Computed properties of LaHf2Cd3In6 (C2/m)

LaHf2Cd3In6 was built from ScZnIn2 (P4/mmm) by replacing Sc by Hf, then replacing 33.3% of the Hf by La in an ordered pattern, then replacing Zn by Cd.

Method
r2SCAN: meta-GGA DFT, gave the structure
HSE06: hybrid DFT, relaxed for itself
PBEsol: plane-wave DFT, relaxed for itself

Computing times, on virtual CPUs of a shared AMD EPYC server
Method | k-points | One run
r2SCAN | 6×6×4 | 2.8 min on 1 CPU
PBEsol | 6×6×4 | 1.7 min on 1 CPU
HSE06 | 6×6×4 | 70 s on 12 CPUs
One run is the wall time to compute the 12-atom cell from scratch, at fixed geometry with those k-points, plus any analysis of its bands, orbitals and charges, which differs between methods.

HSE06 tends to make a metal's bands too wide and its moments too large, so a GGA is often nearer to measurement. The density of states is a broadened average over interpolated bands, and can be 20% or more from the value at the Fermi level itself.

Properties
Property | r2SCAN | HSE06 | PBEsol
Formation energy (eV/atom) | −0.266 | −0.265 | −0.241
Volume per atom (Å³) | 22.95 | 23.05 | 22.29
Bulk modulus (GPa) | n/a | n/a | 78
Density of states within 0.4 eV of E_F (states/eV per atom) | 0.36 | 0.31 | 0.39
Shear modulus (GPa) | n/a | n/a | 42
Debye temperature from elasticity (K) | n/a | n/a | 249

It has no band gap in r2SCAN. It has none in HSE06 either.

Stability
At 0 K, r2SCAN finds no imaginary vibration at the zone centre.

Structure
The crystal is monoclinic (C2/m). Its primitive cell in POSCAR format:
LaHf2Cd3In6
1.0
4.5684 0.0173 4.4613
0.0173 4.5684 4.4613
-4.5225 -4.5225 4.399
La Hf Cd In
1 2 3 6
Direct
0 0 0
0.3338 0.3338 0.3161
0.6662 0.6662 0.6839
0.1707 0.1707 0.6557
0.5 0.5 0
0.8293 0.8293 0.3443
0 0.5 0
0.3446 0.8278 0.3458
0.6554 0.1722 0.6542
0.5 0 0
0.8278 0.3446 0.3458
0.1722 0.6554 0.6542